Relaxed structures: WRu2Ga

In WRu2Ga, every Ga atom was replaced by Zn, Ge or In. Each began in the structure of WRu2Ga, and the atoms and the lattice relaxed within its symmetry.

WRu2Ga (P4/mmm), relaxed in optB86b-vdW (VASP):
{"group": "P4/mmm", "cell": {"a": 2.982, "c": 6.337}, "sites": [["Ga", "1d", 0.5, 0.5, 0.5], ["Ru", "2g", 0, 0, 0.2607], ["W", "1c", 0.5, 0.5, 0]]}

WRu2Ga (P4/mmm), relaxed in vdW-DF3-opt1 (Quantum ESPRESSO):
{"group": "P4/mmm", "cell": {"a": 2.976, "c": 6.329}, "sites": [["Ga", "1d", 0.5, 0.5, 0.5], ["Ru", "2g", 0, 0, 0.2617], ["W", "1c", 0.5, 0.5, 0]]}

WRu2Ga (P4/mmm), relaxed in r2SCAN+D3(BJ)-ATM+SOC (our DFT code):
{"group": "P4/mmm", "cell": {"a": 2.98, "c": 6.295}, "sites": [["Ga", "1d", 0.5, 0.5, 0.5], ["Ru", "2g", 0, 0, 0.2611], ["W", "1c", 0.5, 0.5, 0]]}

WRu2Ga (P4/mmm), relaxed in HSE06 (our DFT code):
{"group": "P4/mmm", "cell": {"a": 2.973, "c": 6.298}, "sites": [["Ga", "1d", 0.5, 0.5, 0.5], ["Ru", "2g", 0, 0, 0.2597], ["W", "1c", 0.5, 0.5, 0]]}

WRu2Ga (P4/mmm), relaxed in WC (SIESTA):
{"group": "P4/mmm", "cell": {"a": 2.979, "c": 6.366}, "sites": [["Ga", "1d", 0.5, 0.5, 0.5], ["Ru", "2g", 0, 0, 0.2602], ["W", "1c", 0.5, 0.5, 0]]}

WRu2Zn (P4/mmm), relaxed in optB86b-vdW (VASP):
{"group": "P4/mmm", "cell": {"a": 3.065, "c": 6.018}, "sites": [["Ru", "2g", 0, 0, 0.2498], ["W", "1c", 0.5, 0.5, 0], ["Zn", "1d", 0.5, 0.5, 0.5]]}

WRu2Zn (P4/mmm), relaxed in vdW-DF3-opt1 (Quantum ESPRESSO):
{"group": "P4/mmm", "cell": {"a": 3.062, "c": 5.983}, "sites": [["Ru", "2g", 0, 0, 0.2517], ["W", "1c", 0.5, 0.5, 0], ["Zn", "1d", 0.5, 0.5, 0.5]]}

WRu2Zn (P4/mmm), relaxed in r2SCAN+D3(BJ)-ATM+SOC (our DFT code):
{"group": "P4/mmm", "cell": {"a": 3.063, "c": 5.98}, "sites": [["Ru", "2g", 0, 0, 0.2499], ["W", "1c", 0.5, 0.5, 0], ["Zn", "1d", 0.5, 0.5, 0.5]]}

WRu2Ge (P4/mmm), relaxed in PBEsol (our DFT code):
{"group": "P4/mmm", "cell": {"a": 2.883, "c": 6.697}, "sites": [["Ge", "1d", 0.5, 0.5, 0.5], ["Ru", "2g", 0, 0, 0.2715], ["W", "1c", 0.5, 0.5, 0]]}

WRu2Ge (P4/mmm), relaxed in optB86b-vdW (VASP):
{"group": "P4/mmm", "cell": {"a": 2.9, "c": 6.759}, "sites": [["Ge", "1d", 0.5, 0.5, 0.5], ["Ru", "2g", 0, 0, 0.2686], ["W", "1c", 0.5, 0.5, 0]]}

WRu2Ge (P4/mmm), relaxed in vdW-DF3-opt1 (Quantum ESPRESSO):
{"group": "P4/mmm", "cell": {"a": 2.89, "c": 6.726}, "sites": [["Ge", "1d", 0.5, 0.5, 0.5], ["Ru", "2g", 0, 0, 0.2712], ["W", "1c", 0.5, 0.5, 0]]}

WRu2Ge (P4/mmm), relaxed in r2SCAN+D3(BJ)-ATM+SOC (our DFT code):
{"group": "P4/mmm", "cell": {"a": 2.892, "c": 6.68}, "sites": [["Ge", "1d", 0.5, 0.5, 0.5], ["Ru", "2g", 0, 0, 0.2732], ["W", "1c", 0.5, 0.5, 0]]}

WRu2Ge (P4/mmm), relaxed in HSE06 (our DFT code):
{"group": "P4/mmm", "cell": {"a": 2.884, "c": 6.671}, "sites": [["Ge", "1d", 0.5, 0.5, 0.5], ["Ru", "2g", 0, 0, 0.2738], ["W", "1c", 0.5, 0.5, 0]]}

WRu2Ge (P4/mmm), relaxed in WC (SIESTA):
{"group": "P4/mmm", "cell": {"a": 2.893, "c": 6.753}, "sites": [["Ge", "1d", 0.5, 0.5, 0.5], ["Ru", "2g", 0, 0, 0.2692], ["W", "1c", 0.5, 0.5, 0]]}

WRu2In (P4/mmm), relaxed in PBEsol (our DFT code):
{"group": "P4/mmm", "cell": {"a": 2.942, "c": 7.151}, "sites": [["In", "1d", 0.5, 0.5, 0.5], ["Ru", "2g", 0, 0, 0.2295], ["W", "1c", 0.5, 0.5, 0]]}

WRu2In (P4/mmm), relaxed in optB86b-vdW (VASP):
{"group": "P4/mmm", "cell": {"a": 2.958, "c": 7.192}, "sites": [["In", "1d", 0.5, 0.5, 0.5], ["Ru", "2g", 0, 0, 0.2282], ["W", "1c", 0.5, 0.5, 0]]}

WRu2In (P4/mmm), relaxed in vdW-DF3-opt1 (Quantum ESPRESSO):
{"group": "P4/mmm", "cell": {"a": 2.946, "c": 7.185}, "sites": [["In", "1d", 0.5, 0.5, 0.5], ["Ru", "2g", 0, 0, 0.2302], ["W", "1c", 0.5, 0.5, 0]]}

WRu2In (P4/mmm), relaxed in r2SCAN+D3(BJ)-ATM+SOC (our DFT code):
{"group": "P4/mmm", "cell": {"a": 2.987, "c": 7.004}, "sites": [["In", "1d", 0.5, 0.5, 0.5], ["Ru", "2g", 0, 0, 0.2281], ["W", "1c", 0.5, 0.5, 0]]}

WRu2In (P4/mmm), relaxed in HSE06 (our DFT code):
{"group": "P4/mmm", "cell": {"a": 2.992, "c": 6.97}, "sites": [["In", "1d", 0.5, 0.5, 0.5], ["Ru", "2g", 0, 0, 0.2242], ["W", "1c", 0.5, 0.5, 0]]}

WRu2In (P4/mmm), relaxed in WC (SIESTA):
{"group": "P4/mmm", "cell": {"a": 2.965, "c": 7.171}, "sites": [["In", "1d", 0.5, 0.5, 0.5], ["Ru", "2g", 0, 0, 0.2272], ["W", "1c", 0.5, 0.5, 0]]}
